Relaxed structures: MoRu3

The amount of V in MoRu3 was varied, by putting it in place of one Mo atom in cells of 24 and 16 atoms. In each cell the atoms and the lattice relaxed.

MoRu3 (P63/mmc), relaxed in r2SCAN+SOC:
{"group": "P6_3/mmc", "cell": {"a": 5.462, "c": 4.329}, "sites": [["Mo", "2d", "1/3", "2/3", 0.75], ["Ru", "6h", 0.1666, 0.3332, 0.25]]}

V substituting for Mo in MoRu3 (P63/mmc), 16.7% V, relaxed in r2SCAN:
{"group": "R32", "cell": {"a": 9.442, "c": 12.952}, "sites": [["Mo", "6c", 0, 0, 0.3337], ["Mo", "9e", 0, 0.3332, 0.5], ["Ru", "9d", 0, 0.5007, 0], ["Ru", "9e", 0, 0.8332, 0.5], ["Ru", "18f", 0.0001, 0.8346, 0.1658], ["Ru", "18f", 0.0016, 0.5012, 0.6663], ["V", "3a", 0, 0, 0]]}

V substituting for Mo in MoRu3 (P63/mmc), 16.7% V, relaxed in LDA:
{"group": "R32", "cell": {"a": 9.34, "c": 12.816}, "sites": [["Mo", "6c", 0, 0, 0.1663], ["Mo", "9d", 0, 0.3332, 0], ["Ru", "9d", 0, 0.8329, 0], ["Ru", "9e", 0, 0.5009, 0.5], ["Ru", "18f", 0, 0.8344, 0.3343], ["Ru", "18f", 0.0016, 0.5013, 0.1662], ["V", "3b", 0, 0, 0.5]]}

V substituting for Mo in MoRu3 (P63/mmc), 16.7% V, relaxed in r2SCAN+SOC:
{"group": "R32", "cell": {"a": 9.446, "c": 12.95}, "sites": [["Mo", "6c", 0, 0, 0.3336], ["Mo", "9e", 0, 0.3332, 0.5], ["Ru", "9d", 0, 0.5007, 0], ["Ru", "9e", 0, 0.8332, 0.5], ["Ru", "18f", 0.0001, 0.8347, 0.1658], ["Ru", "18f", 0.0015, 0.5011, 0.6662], ["V", "3a", 0, 0, 0]]}

V substituting for Mo in MoRu3 (P63/mmc), 25% V, relaxed in r2SCAN:
{"group": "P-6m2", "cell": {"a": 5.448, "c": 8.617}, "sites": [["Mo", "1f", "2/3", "1/3", 0.5], ["Mo", "2h", "1/3", "2/3", 0.2526], ["Ru", "3j", 0.1668, 0.3337, 0], ["Ru", "3k", 0.1656, 0.3313, 0.5], ["Ru", "6n", 0.3359, 0.168, 0.2475], ["V", "1e", "2/3", "1/3", 0]]}

V substituting for Mo in MoRu3 (P63/mmc), 25% V, relaxed in LDA:
{"group": "P-6m2", "cell": {"a": 5.388, "c": 8.531}, "sites": [["Mo", "1f", "2/3", "1/3", 0.5], ["Mo", "2h", "1/3", "2/3", 0.2517], ["Ru", "3j", 0.1665, 0.3331, 0], ["Ru", "3k", 0.1656, 0.3312, 0.5], ["Ru", "6n", 0.3356, 0.1678, 0.2476], ["V", "1e", "2/3", "1/3", 0]]}

V substituting for Mo in MoRu3 (P63/mmc), 25% V, relaxed in r2SCAN+SOC:
{"group": "P-6m2", "cell": {"a": 5.45, "c": 8.617}, "sites": [["Mo", "1f", "2/3", "1/3", 0.5], ["Mo", "2h", "1/3", "2/3", 0.2527], ["Ru", "3j", 0.1669, 0.3338, 0], ["Ru", "3k", 0.1657, 0.3313, 0.5], ["Ru", "6n", 0.336, 0.168, 0.2475], ["V", "1e", "2/3", "1/3", 0]]}
